Crystal record: Ti5InAl4 (P4/mmm)

Ti5InAl4 was built from Ti5ZnAl4 (P4/mmm) by replacing Zn by In.

How was it computed?
We optimised the atoms and lattice with plane-wave r2SCAN in our DFT code, keeping the symmetry. For comparison we relaxed it with PBEsol (our DFT code).

Computing times, on virtual CPUs of a shared AMD EPYC server
Method | k-points | One run
r2SCAN (our DFT code) | 10×10×2 | 50 s on 1 CPU
PBEsol (our DFT code) | 10×10×2 | 30 s on 1 CPU
r2SCAN+rVV10 (VASP) | 10×10×2 | not given
HSE06 (our DFT code) | 10×10×2 | 42 s on 4 CPUs
One run is the wall time to compute the 10-atom cell from scratch, at fixed geometry with those k-points, plus any analysis of its bands, orbitals and charges, which differs between methods.

The resistivity is only the part that phonons cause in a perfect, ordered crystal, by the Boltzmann equation with harmonic phonons and no thermal expansion. In tests, half of 74 compounds measured 1.1 to 2 times r2SCAN's value, or 1.2 to 2.1 times PBEsol's, in part from their defects. A quarter measured more, carbides often several times as much, and a few about a third less than was computed. The mean over directions is the inverse of the mean conductivity, and is near a polycrystal's value.

Where are the atoms?
data_Ti5InAl4
_symmetry_space_group_name_H-M 'P4/mmm'
_symmetry_Int_Tables_number 123
_cell_length_a 2.85
_cell_length_b 2.85
_cell_length_c 20.481
_cell_angle_alpha 90
_cell_angle_beta 90
_cell_angle_gamma 90
loop_
_atom_site_label
_atom_site_fract_x
_atom_site_fract_y
_atom_site_fract_z
Al1 0.5 0.5 0.0984
Al2 0.5 0.5 0.2941
Ti1 0 0 0
Ti2 0 0 0.197
Ti3 0 0 0.3896
In1 0.5 0.5 0.5

What does the calculation predict?
Property | Method and value
Formation energy (eV/atom) | r2SCAN gives −0.413, PBEsol gives −0.374
Volume per atom (Å³) | r2SCAN gives 16.63, PBEsol gives 16.30
Resistivity from phonons at 300 K (mean over directions), in μΩ cm | r2SCAN gives 20.0, PBEsol gives 22.2
Bulk modulus (GPa) | PBEsol gives 118

It has no band gap in r2SCAN, and the states at the Fermi level are mainly Ti d. It has none in HSE06 either.

What is known of its stability?
At 0 K, r2SCAN finds no imaginary vibration in a supercell of 500 atoms.